Crystal record: BaSrScNbO6 (P4/nmm)

BaSrScNbO6 was derived from Ba2ScTaO6 (P4/mmm; itself made from BaTiO3 by substitution) by replacing Ta by Nb, then replacing 50% of the Ba by Sr in an ordered pattern.

How was it computed?
The geometry is from PBE (Quantum ESPRESSO, 40 Ry cutoff) under symmetry constraints. Single-point runs followed with the hybrid PBEsol0 (VASP). Values from the machine-learned potential MACE-MPA-0 follow a separate relaxation.

Computing times, on virtual CPUs of a shared server
Method | k-points | One run
PBE (Quantum ESPRESSO) | 3×3×3 | 2.5 min on 6 CPUs
PBEsol0 (VASP) | 2×2×1 | not given
MACE-MPA-0 | n/a | under 1 s on 1 CPU
One run is the wall time to compute the 20-atom cell from scratch, at fixed geometry with those k-points, plus any analysis of its bands, orbitals and charges, which differs between methods.

A machine-learned potential finds that this structure, once disturbed, distorts and gains at least 8 meV per atom.

What does the calculation predict?
Band gap (eV): PBE gives 0.75, PBEsol0 gives 2.73
Formation energy (eV/atom): PBE gives −3.066, MACE-MPA-0 gives −3.173
Volume per atom (Å³): PBE gives 13.99, MACE-MPA-0 gives 14.21
Bulk modulus (GPa): MACE-MPA-0 gives 144

In PBE the gap is direct in this ordered cell; the valence edge is mainly O p; the conduction edge is mainly Nb d. mBJ in the program VASP has no result, as it failed a test of convergence.

What is known of its stability?
At 0 K, MACE-MPA-0 finds it unstable, with imaginary vibration at the zone centre (down to 178i cm⁻¹).

Where are the atoms?
The crystal is tetragonal (P4/nmm). Its primitive cell in POSCAR format:
BaSrScNbO6
1.0
4.1083 4.1083 0
-4.1083 4.1083 0
0 0 8.2881
O Sc Sr Ba Nb
12 2 2 2 2
Direct
0 0 0.2354
0.5 0.5 0.2354
0.25 0.75 0
0.75 0.25 0
0.25 0.25 0
0.75 0.75 0
0 0 0.7646
0.5 0.5 0.7646
0.25 0.75 0.5
0.75 0.25 0.5
0.25 0.25 0.5
0.75 0.75 0.5
0 0 0.5
0.5 0.5 0.5
0.5 0 0.2864
0 0.5 0.7136
0 0.5 0.2637
0.5 0 0.7363
0 0 0
0.5 0.5 0